Relaxed structures: NdCoGe2

Films of NdCoGe2 with (001) faces were cut to different thicknesses. Each has the bulk's composition, and bare surfaces. The in-plane lattice was held at the bulk's, and all atoms relaxed.

NdCoGe2 (Cmcm), spin-polarized, relaxed in PBEsol (our DFT code):
{"group": "Cmcm", "cell": {"a": 4.189, "b": 16.539, "c": 4.118}, "sites": [["Co", "4c", 0, 0.3186, 0.75], ["Ge", "4c", 0, 0.249, 0.25], ["Ge", "4c", 0, 0.4554, 0.75], ["Nd", "4c", 0, 0.1087, 0.75]]}

NdCoGe2 (Cmcm), spin-polarized, relaxed in r2SCAN (VASP):
{"group": "Cmcm", "cell": {"a": 4.247, "b": 16.634, "c": 4.171}, "sites": [["Co", "4c", 0, 0.3178, 0.75], ["Ge", "4c", 0, 0.2497, 0.25], ["Ge", "4c", 0, 0.4548, 0.75], ["Nd", "4c", 0, 0.1088, 0.75]]}

The (001) surface of NdCoGe2 (Cmcm), 4.1 Å film, spin-polarized, relaxed in PBEsol (VASP) (doubtful):
8
Lattice="8.5449 0.0092 0 -1.0257 4.05 0 0 0 15.0587" pbc="T T F"
Ge 3.881 3.138 6.11
Nd 1.798 0.455 6.463
Ge 7.192 1.821 6.61
Co 4.898 1.241 7.047
Co 2.621 2.819 8.011
Ge 0.327 2.238 8.448
Nd 5.721 3.604 8.596
Ge 3.639 0.922 8.948
